Relaxed structures: Nb2C

Shear strain was applied to Nb2C between [1-100] and [11-20]. The strain is the decrease of the right angle between them, in hundredths of a radian. Only the atoms relaxed in the strained cells.

Nb2C (P-3m1), relaxed in MS-PBEl (VASP):
{"group": "P-3m1", "cell": {"a": 3.127, "c": 4.975}, "sites": [["C", "1a", 0, 0, 0], ["Nb", "2d", "1/3", "2/3", 0.2497]]}

Nb2C (P-3m1), +1.2% shear strain between [1-100] and [11-20], relaxed in r2SCAN (our DFT code):
{"group": "P-1", "cell": {"a": 3.117, "b": 3.133, "c": 4.983, "alpha": 90.0, "beta": 90.0, "gamma": 119.48}, "sites": [["C", "1a", 0, 0, 0], ["Nb", "2i", 0.3334, 0.6669, 0.7496]]}

Nb2C (P-3m1), +1.2% shear strain between [1-100] and [11-20], relaxed in PBEsol (our DFT code):
{"group": "P-1", "cell": {"a": 3.094, "b": 3.11, "c": 4.947, "alpha": 90.0, "beta": 90.0, "gamma": 119.48}, "sites": [["C", "1a", 0, 0, 0], ["Nb", "2i", 0.3334, 0.6668, 0.75]]}

Nb2C (P-3m1), +1.2% shear strain between [1-100] and [11-20], relaxed in MS-PBEl (VASP):
{"group": "P-1", "cell": {"a": 3.111, "b": 3.127, "c": 4.975, "alpha": 90.0, "beta": 90.0, "gamma": 119.48}, "sites": [["C", "1a", 0, 0, 0], ["Nb", "2i", 0.3334, 0.6668, 0.7503]]}

Nb2C (P-3m1), +1.2% shear strain between [1-100] and [11-20], relaxed in HSE06 (our DFT code):
{"group": "P-1", "cell": {"a": 3.099, "b": 3.115, "c": 4.962, "alpha": 90.0, "beta": 90.0, "gamma": 119.48}, "sites": [["C", "1a", 0, 0, 0], ["Nb", "2i", 0.3333, 0.6667, 0.7507]]}

Nb2C (P-3m1), +1.2% shear strain between [1-100] and [11-20], relaxed in HSEsol (our DFT code):
{"group": "P-1", "cell": {"a": 3.083, "b": 3.099, "c": 4.936, "alpha": 90.0, "beta": 90.0, "gamma": 119.48}, "sites": [["C", "1a", 0, 0, 0], ["Nb", "2i", 0.3333, 0.6666, 0.7505]]}

Nb2C (P-3m1), +1.2% shear strain between [1-100] and [11-20], relaxed in rev-vdW-DF2 (CP2K):
{"group": "P-1", "cell": {"a": 3.11, "b": 3.127, "c": 4.967, "alpha": 90.0, "beta": 90.0, "gamma": 119.48}, "sites": [["C", "1a", 0, 0, 0], ["Nb", "2i", 0.3334, 0.6669, 0.7489]]}

Nb2C (P-3m1), +2.4% shear strain between [1-100] and [11-20], relaxed in r2SCAN (our DFT code):
{"group": "P-1", "cell": {"a": 3.101, "b": 3.133, "c": 4.983, "alpha": 90.0, "beta": 90.0, "gamma": 118.97}, "sites": [["C", "1a", 0, 0, 0], ["Nb", "2i", 0.3335, 0.6673, 0.7496]]}

Nb2C (P-3m1), +2.4% shear strain between [1-100] and [11-20], relaxed in PBEsol (our DFT code):
{"group": "P-1", "cell": {"a": 3.078, "b": 3.11, "c": 4.947, "alpha": 90.0, "beta": 90.0, "gamma": 118.97}, "sites": [["C", "1a", 0, 0, 0], ["Nb", "2i", 0.3334, 0.6669, 0.75]]}

Nb2C (P-3m1), +2.4% shear strain between [1-100] and [11-20], relaxed in MS-PBEl (VASP):
{"group": "P-1", "cell": {"a": 3.094, "b": 3.127, "c": 4.975, "alpha": 90.0, "beta": 90.0, "gamma": 118.97}, "sites": [["C", "1a", 0, 0, 0], ["Nb", "2i", 0.3335, 0.667, 0.7503]]}

Nb2C (P-3m1), +2.4% shear strain between [1-100] and [11-20], relaxed in HSE06 (our DFT code):
{"group": "P-1", "cell": {"a": 3.083, "b": 3.115, "c": 4.962, "alpha": 90.0, "beta": 90.0, "gamma": 118.97}, "sites": [["C", "1a", 0, 0, 0], ["Nb", "2i", 0.3335, 0.6669, 0.7507]]}

Nb2C (P-3m1), +2.4% shear strain between [1-100] and [11-20], relaxed in HSEsol (our DFT code):
{"group": "P-1", "cell": {"a": 3.067, "b": 3.099, "c": 4.936, "alpha": 90.0, "beta": 90.0, "gamma": 118.97}, "sites": [["C", "1a", 0, 0, 0], ["Nb", "2i", 0.3334, 0.6667, 0.7504]]}

Nb2C (P-3m1), +2.4% shear strain between [1-100] and [11-20], relaxed in rev-vdW-DF2 (CP2K):
{"group": "P-1", "cell": {"a": 3.094, "b": 3.127, "c": 4.967, "alpha": 90.0, "beta": 90.0, "gamma": 118.97}, "sites": [["C", "1a", 0, 0, 0], ["Nb", "2i", 0.3335, 0.6671, 0.7488]]}

Nb2C (P-3m1), +3.6% shear strain between [1-100] and [11-20], relaxed in r2SCAN (our DFT code):
{"group": "P-1", "cell": {"a": 3.084, "b": 3.134, "c": 4.983, "alpha": 90.0, "beta": 90.0, "gamma": 118.44}, "sites": [["C", "1a", 0, 0, 0], ["Nb", "2i", 0.3338, 0.6677, 0.7495]]}

Nb2C (P-3m1), +3.6% shear strain between [1-100] and [11-20], relaxed in PBEsol (our DFT code):
{"group": "P-1", "cell": {"a": 3.062, "b": 3.111, "c": 4.947, "alpha": 90.0, "beta": 90.0, "gamma": 118.44}, "sites": [["C", "1a", 0, 0, 0], ["Nb", "2i", 0.3335, 0.6671, 0.7499]]}

Nb2C (P-3m1), +3.6% shear strain between [1-100] and [11-20], relaxed in MS-PBEl (VASP):
{"group": "P-1", "cell": {"a": 3.078, "b": 3.127, "c": 4.975, "alpha": 90.0, "beta": 90.0, "gamma": 118.44}, "sites": [["C", "1a", 0, 0, 0], ["Nb", "2i", 0.3336, 0.6672, 0.7502]]}

Nb2C (P-3m1), +3.6% shear strain between [1-100] and [11-20], relaxed in HSE06 (our DFT code):
{"group": "P-1", "cell": {"a": 3.067, "b": 3.116, "c": 4.962, "alpha": 90.0, "beta": 90.0, "gamma": 118.44}, "sites": [["C", "1a", 0, 0, 0], ["Nb", "2i", 0.3336, 0.6671, 0.7507]]}

Nb2C (P-3m1), +3.6% shear strain between [1-100] and [11-20], relaxed in HSEsol (our DFT code):
{"group": "P-1", "cell": {"a": 3.051, "b": 3.1, "c": 4.936, "alpha": 90.0, "beta": 90.0, "gamma": 118.44}, "sites": [["C", "1a", 0, 0, 0], ["Nb", "2i", 0.3336, 0.6668, 0.7504]]}

Nb2C (P-3m1), +3.6% shear strain between [1-100] and [11-20], relaxed in rev-vdW-DF2 (CP2K):
{"group": "P-1", "cell": {"a": 3.078, "b": 3.127, "c": 4.967, "alpha": 90.0, "beta": 90.0, "gamma": 118.44}, "sites": [["C", "1a", 0, 0, 0], ["Nb", "2i", 0.3336, 0.6673, 0.7488]]}
